Relaxed structures: SnGe4Se4Te

In SnGe4Se4Te, every Ge atom was replaced by Zn, Cd or Pb. Each began in the structure of SnGe4Se4Te, and the atoms and the lattice relaxed within its symmetry.

SnGe4Se4Te (R3m), relaxed in r2SCAN+rVV10 (VASP):
{"group": "R3m", "cell": {"a": 4.024, "c": 52.662}, "sites": [["Ge", "3a", 0, 0, 0.0027], ["Ge", "3a", 0, 0, 0.1923], ["Ge", "3a", 0, 0, 0.3992], ["Ge", "3a", 0, 0, 0.7957], ["Se", "3a", 0, 0, 0.1042], ["Se", "3a", 0, 0, 0.5009], ["Se", "3a", 0, 0, 0.7076], ["Se", "3a", 0, 0, 0.8973], ["Sn", "3a", 0, 0, 0.5933], ["Te", "3a", 0, 0, 0.3068]]}

SnGe4Se4Te (R3m), relaxed in rev-vdW-DF2 (VASP):
{"group": "R3m", "cell": {"a": 4.067, "c": 52.01}, "sites": [["Ge", "3a", 0, 0, 0.2037], ["Ge", "3a", 0, 0, 0.6003], ["Ge", "3a", 0, 0, 0.8071], ["Ge", "3a", 0, 0, 0.9966], ["Se", "3a", 0, 0, 0.1033], ["Se", "3a", 0, 0, 0.293], ["Se", "3a", 0, 0, 0.4997], ["Se", "3a", 0, 0, 0.8964], ["Sn", "3a", 0, 0, 0.4061], ["Te", "3a", 0, 0, 0.6937]]}

SnGe4Se4Te (R3m), relaxed in optPBE-vdW (VASP):
{"group": "R3m", "cell": {"a": 4.103, "c": 54.228}, "sites": [["Ge", "3a", 0, 0, 0.0023], ["Ge", "3a", 0, 0, 0.1923], ["Ge", "3a", 0, 0, 0.3988], ["Ge", "3a", 0, 0, 0.7955], ["Se", "3a", 0, 0, 0.1044], ["Se", "3a", 0, 0, 0.5012], ["Se", "3a", 0, 0, 0.7076], ["Se", "3a", 0, 0, 0.8978], ["Sn", "3a", 0, 0, 0.5932], ["Te", "3a", 0, 0, 0.3068]]}

SnZn4Se4Te (R3m), unstable to distortion according to a learned potential, relaxed in r2SCAN+rVV10 (VASP):
{"group": "R3m", "cell": {"a": 3.888, "c": 48.016}, "sites": [["Se", "3a", 0, 0, 0.1094], ["Se", "3a", 0, 0, 0.2966], ["Se", "3a", 0, 0, 0.5038], ["Se", "3a", 0, 0, 0.9001], ["Sn", "3a", 0, 0, 0.4033], ["Te", "3a", 0, 0, 0.6954], ["Zn", "3a", 0, 0, 0.2006], ["Zn", "3a", 0, 0, 0.5947], ["Zn", "3a", 0, 0, 0.806], ["Zn", "3a", 0, 0, 0.9902]]}

SnZn4Se4Te (R3m), unstable to distortion according to a learned potential, relaxed in rev-vdW-DF2 (VASP):
{"group": "R3m", "cell": {"a": 3.916, "c": 48.349}, "sites": [["Se", "3a", 0, 0, 0.1], ["Se", "3a", 0, 0, 0.4964], ["Se", "3a", 0, 0, 0.7034], ["Se", "3a", 0, 0, 0.8907], ["Sn", "3a", 0, 0, 0.5967], ["Te", "3a", 0, 0, 0.3048], ["Zn", "3a", 0, 0, 0.0097], ["Zn", "3a", 0, 0, 0.1939], ["Zn", "3a", 0, 0, 0.4051], ["Zn", "3a", 0, 0, 0.7992]]}

SnCd4Se4Te (R3m), relaxed in r2SCAN+rVV10 (VASP):
{"group": "R3m", "cell": {"a": 4.102, "c": 50.305}, "sites": [["Cd", "3a", 0, 0, 0.0062], ["Cd", "3a", 0, 0, 0.196], ["Cd", "3a", 0, 0, 0.4029], ["Cd", "3a", 0, 0, 0.7994], ["Se", "3a", 0, 0, 0.1007], ["Se", "3a", 0, 0, 0.4982], ["Se", "3a", 0, 0, 0.7031], ["Se", "3a", 0, 0, 0.8949], ["Sn", "3a", 0, 0, 0.5966], ["Te", "3a", 0, 0, 0.3021]]}

SnCd4Se4Te (R3m), relaxed in rev-vdW-DF2 (VASP):
{"group": "R3m", "cell": {"a": 4.122, "c": 50.587}, "sites": [["Cd", "3a", 0, 0, 0.0063], ["Cd", "3a", 0, 0, 0.1959], ["Cd", "3a", 0, 0, 0.403], ["Cd", "3a", 0, 0, 0.7993], ["Se", "3a", 0, 0, 0.1007], ["Se", "3a", 0, 0, 0.4983], ["Se", "3a", 0, 0, 0.703], ["Se", "3a", 0, 0, 0.8948], ["Sn", "3a", 0, 0, 0.5967], ["Te", "3a", 0, 0, 0.3021]]}

SnCd4Se4Te (R3m), relaxed in optPBE-vdW (VASP):
{"group": "R3m", "cell": {"a": 4.178, "c": 51.251}, "sites": [["Cd", "3a", 0, 0, 0.2006], ["Cd", "3a", 0, 0, 0.597], ["Cd", "3a", 0, 0, 0.804], ["Cd", "3a", 0, 0, 0.9938], ["Se", "3a", 0, 0, 0.105], ["Se", "3a", 0, 0, 0.2972], ["Se", "3a", 0, 0, 0.5016], ["Se", "3a", 0, 0, 0.8994], ["Sn", "3a", 0, 0, 0.4033], ["Te", "3a", 0, 0, 0.6981]]}

SnPb4Se4Te (R3m), relaxed in r2SCAN+rVV10 (VASP):
{"group": "R3m", "cell": {"a": 4.375, "c": 53.532}, "sites": [["Pb", "3a", 0, 0, 0.0023], ["Pb", "3a", 0, 0, 0.1993], ["Pb", "3a", 0, 0, 0.4013], ["Pb", "3a", 0, 0, 0.8003], ["Se", "3a", 0, 0, 0.1009], ["Se", "3a", 0, 0, 0.5001], ["Se", "3a", 0, 0, 0.7018], ["Se", "3a", 0, 0, 0.8993], ["Sn", "3a", 0, 0, 0.5964], ["Te", "3a", 0, 0, 0.2983]]}

SnPb4Se4Te (R3m), relaxed in optPBE-vdW (VASP):
{"group": "R3m", "cell": {"a": 4.445, "c": 54.439}, "sites": [["Pb", "3a", 0, 0, 0.0024], ["Pb", "3a", 0, 0, 0.1993], ["Pb", "3a", 0, 0, 0.4013], ["Pb", "3a", 0, 0, 0.8003], ["Se", "3a", 0, 0, 0.1009], ["Se", "3a", 0, 0, 0.4999], ["Se", "3a", 0, 0, 0.7018], ["Se", "3a", 0, 0, 0.8991], ["Sn", "3a", 0, 0, 0.5965], ["Te", "3a", 0, 0, 0.2985]]}

SnCd4Se4Te (R3m), held on the lattice of SnGe4Se4Te, relaxed in r2SCAN+rVV10 (VASP):
{"group": "R3m", "cell": {"a": 4.024, "c": 52.669}, "sites": [["Cd", "3a", 0, 0, 0.0062], ["Cd", "3a", 0, 0, 0.196], ["Cd", "3a", 0, 0, 0.4029], ["Cd", "3a", 0, 0, 0.7994], ["Se", "3a", 0, 0, 0.1007], ["Se", "3a", 0, 0, 0.4981], ["Se", "3a", 0, 0, 0.7031], ["Se", "3a", 0, 0, 0.8949], ["Sn", "3a", 0, 0, 0.5968], ["Te", "3a", 0, 0, 0.302]]}

SnCd4Se4Te (R3m), held on the lattice of SnGe4Se4Te, relaxed in rev-vdW-DF2 (VASP):
{"group": "R3m", "cell": {"a": 4.066, "c": 52.06}, "sites": [["Cd", "3a", 0, 0, 0.0062], ["Cd", "3a", 0, 0, 0.1959], ["Cd", "3a", 0, 0, 0.4029], ["Cd", "3a", 0, 0, 0.7993], ["Se", "3a", 0, 0, 0.1007], ["Se", "3a", 0, 0, 0.4983], ["Se", "3a", 0, 0, 0.7029], ["Se", "3a", 0, 0, 0.8949], ["Sn", "3a", 0, 0, 0.5967], ["Te", "3a", 0, 0, 0.302]]}

SnCd4Se4Te (R3m), held on the lattice of SnGe4Se4Te, relaxed in optPBE-vdW (VASP):
{"group": "R3m", "cell": {"a": 4.103, "c": 54.168}, "sites": [["Cd", "3a", 0, 0, 0.0063], ["Cd", "3a", 0, 0, 0.1961], ["Cd", "3a", 0, 0, 0.403], ["Cd", "3a", 0, 0, 0.7995], ["Se", "3a", 0, 0, 0.1006], ["Se", "3a", 0, 0, 0.4983], ["Se", "3a", 0, 0, 0.7027], ["Se", "3a", 0, 0, 0.895], ["Sn", "3a", 0, 0, 0.5969], ["Te", "3a", 0, 0, 0.3017]]}
